Crystal record: GeIn2S4 (C2/m)

The starting structure is a calculated one from the Alexandria database (agm003451288).

The geometry is from HSE06 (VASP, 520 eV cutoff) under symmetry constraints. Values from r2SCAN (VASP) and the machine-learned potential MACE-MPA-0 follow a separate relaxation.

Computing times, on virtual CPUs of a shared AMD EPYC server
Method | k-points | One run
HSE06 (VASP) | 4×3×4 | 10 min on 16 CPUs
r2SCAN (VASP) | 7×4×7 | 5 min on 2 CPUs
MS0 (VASP) | 7×4×7 | 4.8 min on 2 CPUs
rSCAN (VASP) | 7×4×7 | 9.5 min on 1 CPU
MACE-MPA-0 | n/a | under 1 s on 1 CPU
One run is the wall time to compute the 7-atom cell from scratch, at fixed geometry with those k-points, plus any analysis of its bands, orbitals and charges, which differs between methods. Semilocal runs correct the energies, forces and stresses of HSE06 (VASP) for a coarse k-mesh, and a single run's time leaves them out.

A machine-learned potential finds that this structure, once disturbed, distorts and gains at least 6 meV per atom. The formation energy's elemental references include the S8 molecule. The HSE06 k-mesh is coarse, which can put its gap about 0.05 eV off.

{"space_group": "C2/m (No. 12)", "abc_angstrom": [13.716, 3.854, 6.488], "angles": [90, 114.21, 90], "sites": [["S", "4i", 0.1277, 0, 0.4479], ["S", "4i", 0.3605, 0, 0.006], ["Ge", "2a", 0, 0, 0], ["In", "4i", 0.2748, 0, 0.2873]]}

In has 6 S at 2.54 to 2.81 Å; Ge has 6 S at 2.71 to 2.73 Å.

Band gap (eV): HSE06 gives 1.20, r2SCAN gives 0.77
Formation energy (eV/atom): HSE06 gives −0.467, r2SCAN gives −0.557, MACE-MPA-0 gives −0.437
Volume per atom (Å³): HSE06 gives 22.35, r2SCAN gives 22.34, MACE-MPA-0 gives 22.99
Bulk modulus (GPa): MACE-MPA-0 gives 57
Harmonic-mean electron mass (m_e): HSE06 gives 0.243, r2SCAN gives 0.246

In HSE06 the gap is indirect. PBEsol in the program VASP disagrees on the band gap, giving 0.40 eV. Local-orbital WC in the program SIESTA disagrees on the band gap, giving 0.47 eV.

At 0 K, MACE-MPA-0 finds it unstable, with imaginary vibration at the zone centre (down to 54i cm⁻¹).